Relaxed structures: MgLa2VO6

One point defect at a time was put into MgLa2VO6: O vacancy; Mg-on-La antisite; V-on-La antisite. The perfect cell has 30 atoms. Its lattice was held, and the atoms relaxed.

A neutral O vacancy in MgLa2VO6 (R-3), 30-atom cell, spin-polarized, relaxed in r2SCAN:
29
Lattice="-5.5724 0 0 2.7862 -4.8258 0 0 0 13.2632" pbc="T T T"
La 0.028 -3.271 1.058
O -2.407 -3.24 1.098
O -1.585 -0.524 1.122
O -4.297 -1.178 1.166
V -2.734 -1.663 2.213
O -1.186 -2.146 3.227
La 0.04 -0.071 3.158
O -3.059 -0.106 3.328
O -3.935 -2.803 3.411
Mg -0.042 -3.265 4.446
O -1.767 -3.896 5.308
La -2.877 -1.666 5.321
O 0.113 -1.643 5.677
O 0.968 -4.458 6.052
V -2.801 -4.67 6.567
O -2.931 -2.834 7.449
La 0.037 -3.018 7.798
O -4.575 -0.521 7.943
Mg -2.87 -1.531 8.893
O 0.59 -4.625 9.468
O -1.395 -2.576 9.824
O -4.232 -2.03 10.13
La -2.706 -4.763 10.151
V 0.077 -3.199 10.996
O -1.151 -4.399 12.028
O 1.556 -3.795 12.118
O -0.372 -1.729 12.222
La -2.746 -1.675 12.27
Mg 0.029 -0.071 13.259

A neutral O vacancy in MgLa2VO6 (R-3), 30-atom cell, spin-polarized, relaxed in PBEsol:
29
Lattice="-5.5334 0 0 2.7667 -4.792 0 0 0 13.2123" pbc="T T T"
La 0.019 -3.261 1.074
O -2.402 -3.232 1.095
O -4.286 -1.183 1.146
O -1.594 -0.555 1.103
V -2.717 -1.67 2.194
La 0.051 -0.094 3.142
O -1.156 -2.147 3.21
O -3.026 -0.117 3.31
O -3.893 -2.789 3.38
Mg -0.026 -3.255 4.437
O -1.771 -3.877 5.272
La -2.843 -1.661 5.288
O 0.142 -1.625 5.648
O 0.945 -4.435 6.046
V -2.787 -4.634 6.543
O -2.935 -2.827 7.423
La 0.067 -2.961 7.778
O -4.538 -0.51 7.922
Mg -2.833 -1.49 8.851
O 0.562 -4.551 9.505
O -1.37 -2.538 9.765
La -2.667 -4.696 10.102
O -4.186 -1.996 10.114
V 0.07 -3.163 10.965
O -1.156 -4.356 11.984
O 1.526 -3.774 12.07
La -2.752 -1.658 12.225
O -0.369 -1.735 12.152
Mg 0.018 -0.075 13.201

A neutral Mg-on-La antisite in MgLa2VO6 (R-3), 30-atom cell, spin-polarized, relaxed in r2SCAN:
30
Lattice="-5.5724 0 0 2.7862 -4.8258 0 0 0 13.2632" pbc="T T T"
Mg 0 0 0.104
La 0 -3.217 1.099
O -2.361 -3.049 1.053
O -4.247 -1.257 1.053
O -1.751 -0.52 1.053
V -2.786 -1.609 2.254
O -3.727 -2.894 3.25
O -1.202 -1.781 3.25
O -3.429 -0.151 3.25
Mg 0 0 3.874
Mg 0 -3.217 4.359
O 1.265 -4.383 5.487
O -1.643 -3.73 5.487
La -2.786 -1.609 5.511
O 0.377 -1.538 5.487
V 0 0 6.635
O -3.153 -3.263 7.668
O -1.17 -1.099 7.668
O -4.036 -0.464 7.668
La 0 -3.217 7.765
Mg -2.786 -1.609 8.843
O 0.368 -4.764 9.953
O -1.524 -2.762 9.953
O 1.156 -2.125 9.953
La 0 0 10.009
V 0 -3.217 11.063
O -1.185 -4.297 12.119
O 1.528 -3.704 12.119
O -0.342 -1.651 12.119
La -2.786 -1.609 12.21

A neutral Mg-on-La antisite in MgLa2VO6 (R-3), 30-atom cell, spin-polarized, relaxed in PBEsol:
30
Lattice="-5.5334 0 0 2.7667 -4.792 0 0 0 13.2123" pbc="T T T"
Mg 0 0 0.101
O -2.335 -3.037 1.035
O -4.23 -1.251 1.035
O -1.736 -0.504 1.035
La 0 -3.195 1.149
V -2.767 -1.597 2.222
O -3.714 -2.898 3.259
O -1.167 -1.768 3.259
O -3.419 -0.127 3.259
Mg 0 0 3.775
Mg 0 -3.195 4.331
La -2.767 -1.597 5.43
O 1.255 -4.349 5.502
O -1.627 -3.704 5.502
O 0.372 -1.531 5.502
V 0 0 6.611
O -3.131 -3.258 7.666
La 0 -3.195 7.701
O -1.147 -1.082 7.666
O -4.023 -0.452 7.666
Mg -2.767 -1.597 8.804
O 0.363 -4.716 9.908
O -1.499 -2.748 9.908
O 1.136 -2.12 9.908
La 0 0 9.95
V 0 -3.195 11.019
O -1.168 -4.26 12.063
O 1.507 -3.674 12.063
O -0.339 -1.65 12.063
La -2.767 -1.597 12.187

A neutral V-on-La antisite in MgLa2VO6 (R-3), 30-atom cell, spin-polarized, relaxed in r2SCAN:
30
Lattice="-5.5724 0 0 2.7862 -4.8258 0 0 0 13.2632" pbc="T T T"
Mg 0 0 0.133
O -2.335 -3.064 1.045
O -4.272 -1.272 1.045
O -1.752 -0.49 1.045
La 0 -3.217 1.118
V -2.786 -1.609 2.187
O -3.665 -3.032 3.307
O -1.114 -1.658 3.307
O -3.579 -0.135 3.307
V 0 0 3.982
Mg 0 -3.217 4.324
La -2.786 -1.609 5.387
O 1.284 -4.407 5.456
O -1.672 -3.734 5.456
O 0.388 -1.51 5.456
V 0 0 6.669
O -3.157 -3.274 7.663
O -1.159 -1.097 7.663
O -4.043 -0.455 7.663
La 0 -3.217 7.828
Mg -2.786 -1.609 8.83
O 0.369 -4.762 9.933
O -1.522 -2.765 9.933
O 1.153 -2.125 9.933
La 0 0 10.048
V 0 -3.217 11.07
O -1.189 -4.3 12.102
O 1.532 -3.706 12.102
O -0.343 -1.646 12.102
La -2.786 -1.609 12.223

A neutral V-on-La antisite in MgLa2VO6 (R-3), 30-atom cell, spin-polarized, relaxed in PBEsol:
30
Lattice="-5.5334 0 0 2.7667 -4.792 0 0 0 13.2123" pbc="T T T"
Mg 0 0 0.139
La 0 -3.195 1.038
O -2.31 -3.023 1.02
O -4.23 -1.28 1.02
O -1.76 -0.488 1.02
V -2.767 -1.597 2.2
O -3.569 -3.025 3.305
O -1.13 -1.578 3.305
O -3.602 -0.189 3.305
V 0 0 4.021
Mg 0 -3.195 4.286
O 1.268 -4.371 5.42
O -1.653 -3.705 5.42
La -2.767 -1.597 5.409
O 0.385 -1.508 5.42
V 0 0 6.634
O -3.141 -3.25 7.65
O -1.148 -1.096 7.65
O -4.011 -0.446 7.65
La 0 -3.195 7.789
Mg -2.767 -1.597 8.795
O 0.369 -4.721 9.897
O -1.506 -2.751 9.897
O 1.138 -2.112 9.897
La 0 0 10.003
V 0 -3.195 11.012
O -1.176 -4.264 12.066
O 1.514 -3.678 12.066
O -0.338 -1.641 12.066
La -2.767 -1.597 12.179
